Monoclinic Cs2Na3LiAs2 from first principles

The starting structure is a calculated one from the Open Quantum Materials Database.

How was it computed?
Our DFT code relaxed the cell in HSE06, with our DFT code's soft PAW datasets, plane waves to 420 eV, Gaussian smearing of 0.02 eV. A copy was also relaxed with r2SCAN (our DFT code) and the machine-learned potential PET-OMat-S.

Computing times, on virtual CPUs of a shared AMD EPYC server
Method | k-points | One run
HSE06 (our DFT code) | 4×5×4 | 1.9 min on 2 CPUs
r2SCAN (our DFT code) | 4×5×4 | 86 s on 1 CPU
CAM-B3LYP (our DFT code) | 2×3×2 | 74 s on 1 CPU
PET-OMat-S | n/a | under 1 s on 1 CPU
One run is the wall time to compute the 8-atom cell from scratch, at fixed geometry with those k-points, plus any analysis of its bands, orbitals and charges, which differs between methods. Semilocal runs correct the energies, forces and stresses of CAM-B3LYP (our DFT code) for a coarse k-mesh, and a single run's time leaves them out.

Where are the atoms?
data_Cs2Na3LiAs2
_symmetry_space_group_name_H-M 'Pm'
_symmetry_Int_Tables_number 6
_cell_length_a 7.162
_cell_length_b 4.985
_cell_length_c 7.27
_cell_angle_alpha 90
_cell_angle_beta 90.79
_cell_angle_gamma 90
loop_
_atom_site_label
_atom_site_fract_x
_atom_site_fract_y
_atom_site_fract_z
Li1 0.7089 0.5 0.3329
Na1 0.7982 0 0.5151
Na2 0.2176 0 0.5201
Na3 0.3021 0.5 0.3071
As1 0.518 0 0.2323
As2 0.9971 0.5 0.5821
Cs1 0.997 0 0.0051
Cs2 0.5117 0.5 0.8386

What is known of its stability?
At 0 K, HSE06 finds no imaginary vibration at the zone centre.

What does the calculation predict?
Property | Method and value
Band gap (eV) | HSE06 gives 0.85, r2SCAN gives 0.71
Formation energy (eV/atom) | HSE06 gives −0.462, r2SCAN gives −0.539, PET-OMat-S gives −0.404
Volume per atom (Å³) | HSE06 gives 32.44, r2SCAN gives 32.30, PET-OMat-S gives 33.30
Bulk modulus (GPa) | PET-OMat-S gives 13

CAM-B3LYP typically makes a semiconductor's gap 2.5 eV too wide. The hybrid CAM-B3LYP in our DFT code disagrees on the band gap, giving 3.23 eV. All-electron WC in the program FLEUR disagrees on the band gap, giving 0.25 eV.